Cd2C3 (C2/m)

This crystal was derived from Mg2C3 (C2/m) by replacing Mg by Cd.

r2SCAN: meta-GGA DFT (VASP), gave the structure
HSE06: hybrid DFT (VASP), at the r2SCAN geometry
PBEsol: plane-wave DFT (VASP), relaxed for itself

Computing times, on virtual CPUs of a shared AMD EPYC server
Method | k-points | One run
r2SCAN (VASP) | 12×12×8 | 5.5 min on 2 CPUs
PBEsol (VASP) | 12×12×8 | 2.9 min on 1 CPU
M11-L (VASP) | 12×12×8 | 5.1 min on 4 CPUs
LAK (VASP) | 12×12×8 | 3.8 min on 4 CPUs
HSE06 (VASP) | 7×7×5 | 17 min on 16 CPUs
RPA@r2SCAN (VASP) | n/a | 59 min on 16 CPUs
HSE06+BSE (VASP) | 11×11×7 | 1.9 h on 16 CPUs
One run is the wall time to compute the 5-atom cell from scratch, at fixed geometry with those k-points, plus any analysis of its bands, orbitals and charges, which differs between methods. The time of a method with +BSE in its name includes its semilocal bands and screening, but not the run whose gap it borrows. The RPA's time for a cell covers about twenty starts of its program, on the primitive cell and several k-meshes, which count as one run.

An atom moved by 0.9 Å as the cell relaxed, so its bonds may not be those that it was built with. The cell's proportions changed by 89% as it relaxed. The formation energy's elemental references include diamond-cubic C. Optical values are for the mean permittivity over polarisations, from direct transitions, broadened by 0.1 eV or more, and lack excitons, local fields and phonons. They have a k-mesh of their own (20×20×14), which can leave them a few per cent off. The onset of absorption is not the band gap. In tests on known crystals, it was typically 23% too low in PBEsol and 8% too low in r2SCAN. In tests on transparent crystals, the index at 589 nm was typically 11% too high in PBEsol and 6% too high in r2SCAN.

data_Cd2C3
_symmetry_space_group_name_H-M 'C2/m'
_symmetry_Int_Tables_number 12
_cell_length_a 6.799
_cell_length_b 3.969
_cell_length_c 6.14
_cell_angle_alpha 90
_cell_angle_beta 114.18
_cell_angle_gamma 90
loop_
_atom_site_label
_atom_site_fract_x
_atom_site_fract_y
_atom_site_fract_z
C1 0 0 0
C2 0.055 0 0.234
Cd1 0.245 0 0.6875

Property | Method and value
Band gap (eV) | r2SCAN gives 0.42, HSE06 gives 1.02, PBEsol gives 0.28
Formation energy (eV/atom) | r2SCAN gives 0.767, PBEsol gives 0.911
Volume per atom (Å³) | r2SCAN gives 15.12, PBEsol gives 14.75
Onset of strong absorption (10 per μm), in eV | r2SCAN gives 2.72, PBEsol gives 2.44
Reflectance at 589 nm (%) | r2SCAN gives 24.4, PBEsol gives 27.8
Refractive index at 589 nm | r2SCAN gives 2.94, PBEsol gives 3.20

In r2SCAN the gap is indirect; the valence edge is mainly C p; the conduction edge is mainly C s and Cd s.

The machine-learned potential PET-OMat-S relaxes the crystal into a higher symmetry, or very nearly so. In r2SCAN it is unstable against its elements. The RPA's numerical error is about 5 meV per atom in a crystal with a clear gap and 15 in one without, or at times three times that, so it doesn't resolve smaller differences. In RPA@r2SCAN (VASP), at the r2SCAN geometry, this crystal's formation energy from the elements is 0.828 eV/atom.